Relaxed structures: Zr2PtGe2

Films of Zr2PtGe2 were cut with (001) or (100) faces. Each has the bulk's composition, and bare surfaces. Indices refer to the conventional cell of the ordered crystal (C2/m). The in-plane lattice was held at the bulk's, and all atoms relaxed.

The (001) surface of Zr2PtGe2 (C2/m), 17.4 Å film, relaxed in r2SCAN (VASP):
20
Lattice="4.0829 0 0 -2.0414 5.0515 0 0 0 28.5711" pbc="T T F"
Ge 2.041 3.012 6.3
Zr 0 0.947 6.575
Zr 0 3.676 8.291
Pt 2.041 1.512 8.409
Ge 0 0.522 9.418
Ge 2.041 3.234 10.354
Pt 0 2.297 11.338
Zr 2.041 0.128 11.482
Ge 0 0.716 13.306
Zr 2.041 3 13.371
Zr 2.041 0.268 15.2
Ge 0 2.551 15.265
Zr 2.041 3.139 17.089
Pt 0 0.97 17.233
Ge 2.041 0.033 18.217
Ge 0 2.745 19.153
Pt 2.041 1.755 20.162
Zr 2.041 4.642 20.28
Zr 0 2.32 21.996
Ge 2.041 0.255 22.271

The (001) surface of Zr2PtGe2 (C2/m), 17.4 Å film, relaxed in PBEsol (VASP):
20
Lattice="4.0667 0 0 -2.0333 5.0225 0 0 0 28.5711" pbc="T T F"
Ge 2.033 3.046 6.383
Zr 0 0.966 6.666
Zr 0 3.706 8.364
Pt 2.033 1.559 8.477
Ge 0 0.551 9.463
Ge 2.033 3.253 10.415
Pt 0 2.298 11.368
Zr 2.033 0.151 11.512
Ge 0 0.72 13.323
Zr 2.033 2.991 13.38
Zr 2.033 0.258 15.191
Ge 0 2.529 15.248
Zr 2.033 3.097 17.059
Pt 0 0.95 17.203
Ge 0 5.018 18.156
Ge 0 2.698 19.108
Pt 2.033 1.689 20.094
Zr 2.033 4.565 20.208
Zr 0 2.283 21.905
Ge 2.033 0.203 22.188

The (100) surface of Zr2PtGe2 (C2/m), 8.9 Å film, relaxed in r2SCAN (VASP):
20
Lattice="9.8852 0 0 0 4.0829 0 0 0 21.3087" pbc="T T F"
Pt 9.649 0 6.662
Zr 7.724 2.041 6.918
Ge 2.281 0 7.122
Ge 6.031 0 7.89
Zr 3.967 2.041 8.367
Zr 0.596 2.041 8.493
Ge 8.535 0 8.89
Ge 2.334 0 9.69
Zr 7.048 2.041 9.99
Pt 4.871 0 10.201
Pt 2.064 2.041 11.108
Zr 9.772 0 11.319
Ge 4.601 2.041 11.618
Ge 8.285 2.041 12.419
Zr 6.339 0 12.816
Zr 2.968 0 12.941
Ge 0.904 2.041 13.419
Ge 4.653 2.041 14.186
Zr 9.096 0 14.391
Pt 7.171 2.041 14.647

The (100) surface of Zr2PtGe2 (C2/m), 8.9 Å film, relaxed in PBEsol (VASP):
20
Lattice="9.7615 0 0 0 4.0667 0 0 0 21.3087" pbc="T T F"
Pt 9.528 0 6.673
Zr 7.618 2.033 6.954
Ge 2.271 0 7.108
Ge 5.933 0 7.905
Zr 3.921 2.033 8.399
Zr 0.572 2.033 8.499
Ge 8.415 0 8.898
Ge 2.29 0 9.667
Zr 6.948 2.033 10.001
Pt 4.801 0 10.23
Pt 2.047 2.033 11.079
Zr 9.661 0 11.308
Ge 4.558 2.033 11.642
Ge 8.195 2.033 12.411
Zr 6.276 0 12.81
Zr 2.927 0 12.909
Ge 0.916 2.033 13.403
Ge 4.578 2.033 14.2
Zr 8.992 0 14.355
Pt 7.082 2.033 14.635
